Relaxed structures: MoTaS4

In MoTaS4, one S atom in 16 (next to 3 Mo) was replaced by P, As or Sb. All runs used one cell of 24 atoms, in which the atoms and the lattice relaxed.

MoTaS4 (P-6m2), relaxed in r2SCAN+rVV10 (VASP):
{"group": "P-6m2", "cell": {"a": 3.253, "c": 12.337}, "sites": [["Mo", "1d", "1/3", "2/3", 0.5], ["S", "2h", "1/3", "2/3", 0.1279], ["S", "2i", "2/3", "1/3", 0.376], ["Ta", "1e", "2/3", "1/3", 0]]}

P substituting for S (next to 3 Mo) in MoTaS4 (P-6m2), 1 in 16, relaxed in r2SCAN+rVV10 (VASP):
{"group": "P3m1", "cell": {"a": 6.532, "c": 12.201}, "sites": [["Mo", "1b", "1/3", "2/3", 0.4976], ["Mo", "3d", 0.3338, 0.1669, 0.4987], ["P", "1a", 0, 0, 0.3754], ["S", "1a", 0, 0, 0.6235], ["S", "1b", "1/3", "2/3", 0.1296], ["S", "1b", "1/3", "2/3", 0.8735], ["S", "3d", 0.0035, 0.5018, 0.6234], ["S", "3d", 0.3316, 0.1658, 0.1305], ["S", "3d", 0.3333, 0.1667, 0.8719], ["S", "3d", 0.5002, 0.0003, 0.3742], ["Ta", "1a", 0, 0, 0], ["Ta", "3d", 0.5013, 0.0025, 0.0014]]}

P substituting for S (next to 3 Mo) in MoTaS4 (P-6m2), 1 in 16, relaxed in rev-vdW-DF2 (VASP):
{"group": "P3m1", "cell": {"a": 6.514, "c": 12.099}, "sites": [["Mo", "1b", "1/3", "2/3", 0.4977], ["Mo", "3d", 0.3344, 0.1672, 0.4986], ["P", "1a", 0, 0, 0.3722], ["S", "1a", 0, 0, 0.6249], ["S", "1b", "1/3", "2/3", 0.1327], ["S", "1b", "1/3", "2/3", 0.8709], ["S", "3d", 0.0032, 0.5016, 0.6255], ["S", "3d", 0.3314, 0.1657, 0.1329], ["S", "3d", 0.3339, 0.1669, 0.8699], ["S", "3d", 0.5002, 0.0004, 0.3721], ["Ta", "1a", 0, 0, 0.9998], ["Ta", "3d", 0.5005, 0.001, 0.0017]]}

As substituting for S (next to 3 Mo) in MoTaS4 (P-6m2), 1 in 16, relaxed in r2SCAN+rVV10 (VASP):
{"group": "P3m1", "cell": {"a": 6.542, "c": 12.242}, "sites": [["As", "1a", 0, 0, 0.364], ["Mo", "1b", "1/3", "2/3", 0.4998], ["Mo", "3d", 0.3366, 0.1683, 0.5009], ["S", "1a", 0, 0, 0.622], ["S", "1b", "1/3", "2/3", 0.1291], ["S", "1b", "1/3", "2/3", 0.8728], ["S", "3d", 0.0033, 0.5016, 0.625], ["S", "3d", 0.3319, 0.166, 0.1289], ["S", "3d", 0.3338, 0.1669, 0.8719], ["S", "3d", 0.5002, 0.0004, 0.3769], ["Ta", "1a", 0, 0, 0.9991], ["Ta", "3d", 0.5003, 0.0006, 0.0008]]}

Sb substituting for S (next to 3 Mo) in MoTaS4 (P-6m2), 1 in 16, relaxed in r2SCAN+rVV10 (VASP):
{"group": "P3m1", "cell": {"a": 6.547, "c": 12.365}, "sites": [["Mo", "1b", "1/3", "2/3", 0.505], ["Mo", "3d", 0.3391, 0.1695, 0.5058], ["S", "1a", 0, 0, 0.6224], ["S", "1b", "1/3", "2/3", 0.1275], ["S", "1b", "1/3", "2/3", 0.8704], ["S", "3d", 0.0001, 0.5, 0.3826], ["S", "3d", 0.0024, 0.5012, 0.6285], ["S", "3d", 0.3322, 0.1661, 0.1244], ["S", "3d", 0.3352, 0.1676, 0.8712], ["Sb", "1a", 0, 0, 0.3447], ["Ta", "1a", 0, 0, 0.9961], ["Ta", "3d", 0.0041, 0.5021, 0.9988]]}

Sb substituting for S (next to 3 Mo) in MoTaS4 (P-6m2), 1 in 16, relaxed in rev-vdW-DF2 (VASP):
{"group": "P3m1", "cell": {"a": 6.526, "c": 12.256}, "sites": [["Mo", "1b", "1/3", "2/3", 0.5049], ["Mo", "3d", 0.3383, 0.1691, 0.5055], ["S", "1a", 0, 0, 0.6247], ["S", "1b", "1/3", "2/3", 0.1298], ["S", "1b", "1/3", "2/3", 0.8691], ["S", "3d", 0.0002, 0.5001, 0.3802], ["S", "3d", 0.0015, 0.5008, 0.6305], ["S", "3d", 0.3313, 0.1656, 0.1274], ["S", "3d", 0.3351, 0.1675, 0.8689], ["Sb", "1a", 0, 0, 0.3402], ["Ta", "1a", 0, 0, 0.9958], ["Ta", "3d", 0.0023, 0.5012, 0.9993]]}
